RbNaPb2Sb2 (P3m1)

RbNaPb2Sb2 was modelled from RbKPb2As2 (P3m1) by replacing As by Sb, then replacing K by Na.

HSE06: hybrid DFT (our DFT code), gave the structure
r2SCAN: meta-GGA DFT (our DFT code), relaxed for itself
r2SCAN+SOC: meta-GGA DFT (our DFT code), relaxed for itself
PBEsol+SOC: plane-wave DFT (VASP), at the HSE06 geometry

Computing times, on virtual CPUs of a shared AMD EPYC server
Method | k-points | One run
HSE06 (our DFT code) | 7×7×2 | 72 s on 2 CPUs
r2SCAN (our DFT code) | 7×7×2 | 64 s on 1 CPU
PBEsol+SOC (VASP) | 7×7×2 | not given
r2SCAN+SOC (our DFT code) | 7×7×2 | 38 s on 2 CPUs
sX-LDA (VASP) | 4×4×1 | not given
One run is the wall time to compute the 6-atom cell from scratch, at fixed geometry with those k-points, plus any analysis of its bands, orbitals and charges, which differs between methods.

{"space_group": "P3m1 (No. 156)", "abc_angstrom": [4.562, 4.562, 12.284], "angles": [90, 90, 120], "sites": [["Na", "1b", 0.3333, 0.6667, 0.4892], ["Sb", "1a", 0, 0, 0.6413], ["Sb", "1b", 0.3333, 0.6667, 0.1953], ["Rb", "1a", 0, 0, 0.9961], ["Pb", "1c", 0.6667, 0.3333, 0.7597], ["Pb", "1c", 0.6667, 0.3333, 0.3122]]}

Band gap (eV): HSE06 gives 0.39, r2SCAN gives 0.31, r2SCAN+SOC gives 0.04, PBEsol+SOC gives 0.00
Formation energy (eV/atom): HSE06 gives −0.307, r2SCAN gives −0.382, r2SCAN+SOC gives −0.374
Volume per atom (Å³): HSE06 gives 36.90, r2SCAN gives 36.75, r2SCAN+SOC gives 36.62
Harmonic-mean electron mass (m_e): r2SCAN gives 0.236
Harmonic-mean hole mass (m_e): r2SCAN gives 0.31

In HSE06 the gap is indirect. mBEEF in the program VASP has no result, as its relaxation didn't settle in 14 steps.

At 0 K, PBEsol in our DFT code finds no imaginary vibration at the zone centre.